Computed properties of Zr3CoNi4Si4 (Pm)

This crystal was built from Ti3CoNi4Si4 (Pm; itself made from TiNiSi by substitution) by replacing Ti by Zr.

The geometry is from PBEsol (420 eV cutoff) under symmetry constraints. Values from the machine-learned potential PET-OMat-S and r2SCAN follow a separate relaxation.

Computing times, on virtual CPUs of a shared Intel Xeon (Granite Rapids) server
Method | k-points | One run
PBEsol | 6×10×5 | 70 s on 6 CPUs
r2SCAN | 6×10×5 | 2.1 min on 4 CPUs
PET-OMat-S | n/a | under 1 s on 1 CPU
One run is the wall time to compute the 12-atom cell from scratch, at fixed geometry with those k-points, plus any analysis of its bands, orbitals and charges, which differs between methods.

The density of states is a broadened average over interpolated bands, and can be 20% or more from the value at the Fermi level itself. The properties listed below are for a state with no moment on Co or Ni.

The crystal is monoclinic (Pm). Its primitive cell in extended XYZ format, in Å:
12
Lattice="-6.2 0 -0.1366 0 -3.7373 0 0.1598 0 7.0754" pbc="T T T"
Si -4.534 -1.869 2.458
Si -1.267 0 4.16
Si -1.915 -1.869 1.047
Si -4.373 0 6.111
Zr -0.084 -1.869 5.839
Zr -6.116 0 1.22
Zr -3.095 -1.869 4.646
Co -2.963 0 2.304
Ni -0.65 -1.869 3.133
Ni -5.118 0 3.827
Ni -4.035 -1.869 0.258
Ni -2.093 0 6.63

At 0 K, PET-OMat-S finds no imaginary vibration in a supercell of 48 atoms.

Property | Method and value
Formation energy (eV/atom) | PBEsol gives −0.809, PET-OMat-S gives −0.743, r2SCAN gives −0.728
Volume per atom (Å³) | PBEsol gives 13.66, PET-OMat-S gives 14.09, r2SCAN gives 13.88
Bulk modulus (GPa) | PET-OMat-S gives 161
Density of states within 0.4 eV of E_F (states/eV per atom) | PBEsol gives 0.68, r2SCAN gives 0.62

It has no band gap in PBEsol, and the states at the Fermi level are mainly Zr d, Ni d and Co d.